ScSbS2 (C2/c)

ScSbS2 was derived from ScBiS2 (C2/c) by replacing Bi by Sb.

How was it computed?
PBEsol: plane-wave DFT, gave the structure
HSE06: hybrid DFT, relaxed for itself
PET-OMAD-S: machine-learned potential, relaxed for itself

Computing times, on virtual CPUs of a shared AMD EPYC server
Method | k-points | One run
PBEsol | 10×6×10 | 93 s on 1 CPU
r2SCAN | 10×6×10 | 89 s on 1 CPU
HSE06 | 8×5×8 | 53 s on 8 CPUs
HSEsol | 8×5×8 | 51 s on 8 CPUs
PET-OMAD-S | n/a | under 1 s on 1 CPU
One run is the wall time to compute the 8-atom cell from scratch, at fixed geometry with those k-points, plus any analysis of its bands, orbitals and charges, which differs between methods.

A machine-learned potential finds that this structure, once disturbed, distorts and gains at least 47 meV per atom. PBEsol: This metal's shear constants change too much with the k-mesh or smearing to give. The formation energy's elemental references include the S8 molecule. HSE06 tends to make a metal's bands too wide and its moments too large, so a GGA is often nearer to measurement. The density of states is a broadened average over interpolated bands, and can be 20% or more from the value at the Fermi level itself.

Where are the atoms?
data_ScSbS2
_symmetry_space_group_name_H-M 'C2/c'
_symmetry_Int_Tables_number 15
_cell_length_a 16.475
_cell_length_b 3.566
_cell_length_c 6.307
_cell_angle_alpha 90
_cell_angle_beta 97.48
_cell_angle_gamma 90
loop_
_atom_site_label
_atom_site_fract_x
_atom_site_fract_y
_atom_site_fract_z
S1 0.1619 0.2442 0.3008
Sc1 0.25 0.25 0
Sb1 0 0.1323 0.25

What is known of its stability?
At 0 K, PBEsol finds no imaginary vibration at the zone centre, though r2SCAN in a DFT program finds it unstable, with imaginary vibration at the zone centre (down to 46i cm⁻¹).

What does the calculation predict?
Property | PBEsol | HSE06 | PET-OMAD-S
Formation energy (eV/atom) | −1.214 | −1.290 | −1.201
Volume per atom (Å³) | 22.96 | 23.67 | 22.94
Bulk modulus (GPa) | 64 | n/a | 61
Density of states within 0.4 eV of E_F (states/eV per atom) | 0.18 | 0.14 | n/a

It has no band gap in PBEsol, and the states at the Fermi level are mainly Sb p. It has none in HSE06 or HSEsol either.